Ta4Ir (I4/m)

The starting structure is a calculated one from the Alexandria database (agm003193628).

VASP relaxed the cell in r2SCAN, with PBE PAW potentials (Ta_pv, Ir), a 450 eV cutoff, Gaussian smearing of 0.1 eV. A copy was also relaxed with PBEsol (GPAW) and the machine-learned potential PET-MAD-S 1.6.

Computing times, on virtual CPUs of a shared Intel Xeon server
Method | k-points | One run
r2SCAN (VASP) | 13×13×13 | not given
r2SCAN (GPAW) | 13×13×13 | 7.1 min on 8 CPUs
PBEsol (GPAW) | 13×13×13 | 2.4 min on 8 CPUs
PET-MAD-S 1.6 | n/a | under 1 s on 1 CPU
One run is the wall time to compute the 5-atom cell from scratch, at fixed geometry with those k-points, plus any analysis of its bands, orbitals and charges, which differs between methods.

The density of states is a broadened average over interpolated bands, and can be 20% or more from the value at the Fermi level itself.

The crystal is tetragonal (I4/m). Its primitive cell in extended XYZ format, in Å:
5
Lattice="-3.5915 3.5915 1.6628 3.5915 -3.5915 1.6628 3.5915 3.5915 -1.6628" pbc="T T T"
Ta 2.88 1.452 0
Ta 0.712 2.14 1.663
Ta 1.452 4.303 0
Ta 2.14 -0.712 1.663
Ir 0 0 0

Property | Method and value
Formation energy (eV/atom) | r2SCAN gives −0.338, PBEsol gives −0.290, PET-MAD-S 1.6 gives −0.267
Volume per atom (Å³) | r2SCAN gives 17.16, PBEsol gives 16.84, PET-MAD-S 1.6 gives 17.13
Bulk modulus (GPa) | PET-MAD-S 1.6 gives 168
Density of states at E_F (states/eV per atom) | r2SCAN gives 0.56, PBEsol gives 0.59

It has no band gap in r2SCAN, and the states at the Fermi level are mainly Ta d.

At 0 K, PET-MAD-S 1.6 finds it unstable, with imaginary vibration in a supercell of 40 atoms (down to 81i cm⁻¹).